Relaxed structures: ZnS

Biaxial strain was applied to ZnS in the (110) plane. Positive strain is tensile. The atoms and the rest of the lattice relaxed, so that the only stress is the imposed one.

ZnS (F-43m), relaxed in LDA+U (VASP):
{"group": "F-43m", "cell": {"a": 5.219}, "sites": [["S", "4c", 0.25, 0.25, 0.25], ["Zn", "4a", 0, 0, 0]]}

ZnS (F-43m), relaxed in MS-PBEl (VASP):
{"group": "F-43m", "cell": {"a": 5.445}, "sites": [["S", "4d", 0.25, 0.25, 0.75], ["Zn", "4a", 0, 0, 0]]}

ZnS (F-43m), -2% biaxial strain in the (110) plane, relaxed in r2SCAN (VASP):
{"group": "Imm2", "cell": {"a": 3.733, "b": 3.869, "c": 5.279}, "sites": [["S", "2b", 0, 0.5, 0.7536], ["Zn", "2a", 0, 0, 0.9964]]}

ZnS (F-43m), -2% biaxial strain in the (110) plane, relaxed in PBEsol (Quantum ESPRESSO):
{"group": "Imm2", "cell": {"a": 3.708, "b": 3.846, "c": 5.245}, "sites": [["S", "2b", 0, 0.5, 0.2463], ["Zn", "2a", 0, 0, 0.0037]]}

ZnS (F-43m), -2% biaxial strain in the (110) plane, relaxed in LDA+U (VASP):
{"group": "Imm2", "cell": {"a": 3.616, "b": 3.749, "c": 5.114}, "sites": [["S", "2b", 0, 0.5, 0.7536], ["Zn", "2a", 0, 0, 0.9964]]}

ZnS (F-43m), -2% biaxial strain in the (110) plane, relaxed in MS-PBEl (VASP):
{"group": "Imm2", "cell": {"a": 3.773, "b": 3.892, "c": 5.336}, "sites": [["S", "2b", 0, 0.5, 0.2472], ["Zn", "2a", 0, 0, 0.0028]]}

ZnS (F-43m), -1% biaxial strain in the (110) plane, relaxed in r2SCAN (VASP):
{"group": "Imm2", "cell": {"a": 3.771, "b": 3.839, "c": 5.333}, "sites": [["S", "2b", 0, 0.5, 0.7517], ["Zn", "2a", 0, 0, 0.9983]]}

ZnS (F-43m), -1% biaxial strain in the (110) plane, relaxed in PBEsol (Quantum ESPRESSO):
{"group": "Imm2", "cell": {"a": 3.746, "b": 3.814, "c": 5.298}, "sites": [["S", "2b", 0, 0.5, 0.7518], ["Zn", "2a", 0, 0, 0.9982]]}

ZnS (F-43m), -1% biaxial strain in the (110) plane, relaxed in LDA+U (VASP):
{"group": "Imm2", "cell": {"a": 3.653, "b": 3.719, "c": 5.167}, "sites": [["S", "2b", 0, 0.5, 0.7517], ["Zn", "2a", 0, 0, 0.9983]]}

ZnS (F-43m), -1% biaxial strain in the (110) plane, relaxed in MS-PBEl (VASP):
{"group": "Imm2", "cell": {"a": 3.812, "b": 3.871, "c": 5.39}, "sites": [["S", "2b", 0, 0.5, 0.7513], ["Zn", "2a", 0, 0, 0.9987]]}

ZnS (F-43m), +1% biaxial strain in the (110) plane, relaxed in r2SCAN (VASP):
{"group": "Imm2", "cell": {"a": 3.781, "b": 3.847, "c": 5.441}, "sites": [["S", "2b", 0, 0.5, 0.2484], ["Zn", "2a", 0, 0, 0.0016]]}

ZnS (F-43m), +1% biaxial strain in the (110) plane, relaxed in PBEsol (Quantum ESPRESSO):
{"group": "Imm2", "cell": {"a": 3.756, "b": 3.822, "c": 5.405}, "sites": [["S", "2b", 0, 0.5, 0.7516], ["Zn", "2a", 0, 0, 0.9984]]}

ZnS (F-43m), +1% biaxial strain in the (110) plane, relaxed in LDA+U (VASP):
{"group": "Imm2", "cell": {"a": 3.663, "b": 3.727, "c": 5.271}, "sites": [["S", "2b", 0, 0.5, 0.7515], ["Zn", "2a", 0, 0, 0.9985]]}

ZnS (F-43m), +1% biaxial strain in the (110) plane, relaxed in MS-PBEl (VASP):
{"group": "Imm2", "cell": {"a": 3.829, "b": 3.889, "c": 5.499}, "sites": [["S", "2b", 0, 0.5, 0.2497], ["Zn", "2a", 0, 0, 0.0003]]}

ZnS (F-43m), +2% biaxial strain in the (110) plane, relaxed in r2SCAN (VASP):
{"group": "Imm2", "cell": {"a": 3.755, "b": 3.885, "c": 5.495}, "sites": [["S", "2b", 0, 0.5, 0.7528], ["Zn", "2a", 0, 0, 0.9972]]}

ZnS (F-43m), +2% biaxial strain in the (110) plane, relaxed in PBEsol (Quantum ESPRESSO):
{"group": "Imm2", "cell": {"a": 3.73, "b": 3.86, "c": 5.459}, "sites": [["S", "2b", 0, 0.5, 0.7529], ["Zn", "2a", 0, 0, 0.9971]]}

ZnS (F-43m), +2% biaxial strain in the (110) plane, relaxed in LDA+U (VASP):
{"group": "Imm2", "cell": {"a": 3.639, "b": 3.764, "c": 5.323}, "sites": [["S", "2b", 0, 0.5, 0.7528], ["Zn", "2a", 0, 0, 0.9972]]}

ZnS (F-43m), +2% biaxial strain in the (110) plane, relaxed in MS-PBEl (VASP):
{"group": "Imm2", "cell": {"a": 3.807, "b": 3.927, "c": 5.554}, "sites": [["S", "2b", 0, 0.5, 0.7511], ["Zn", "2a", 0, 0, 0.9989]]}

ZnS (F-43m), +2% biaxial strain in the (110) plane, other dimensions held, relaxed in r2SCAN (VASP):
{"group": "Imm2", "cell": {"a": 3.809, "b": 3.885, "c": 5.495}, "sites": [["S", "2b", 0, 0.5, 0.7515], ["Zn", "2a", 0, 0, 0.9985]]}

ZnS (F-43m), +2% biaxial strain in the (110) plane, other dimensions held, relaxed in PBEsol (Quantum ESPRESSO):
{"group": "Imm2", "cell": {"a": 3.784, "b": 3.86, "c": 5.459}, "sites": [["S", "2b", 0, 0.5, 0.7516], ["Zn", "2a", 0, 0, 0.9984]]}

ZnS (F-43m), +2% biaxial strain in the (110) plane, other dimensions held, relaxed in LDA+U (VASP):
{"group": "Imm2", "cell": {"a": 3.69, "b": 3.764, "c": 5.323}, "sites": [["S", "2b", 0, 0.5, 0.7516], ["Zn", "2a", 0, 0, 0.9984]]}

ZnS (F-43m), +2% biaxial strain in the (110) plane, other dimensions held, relaxed in MS-PBEl (VASP):
{"group": "Imm2", "cell": {"a": 3.85, "b": 3.927, "c": 5.554}, "sites": [["S", "2b", 0, 0.5, 0.7508], ["Zn", "2a", 0, 0, 0.9992]]}
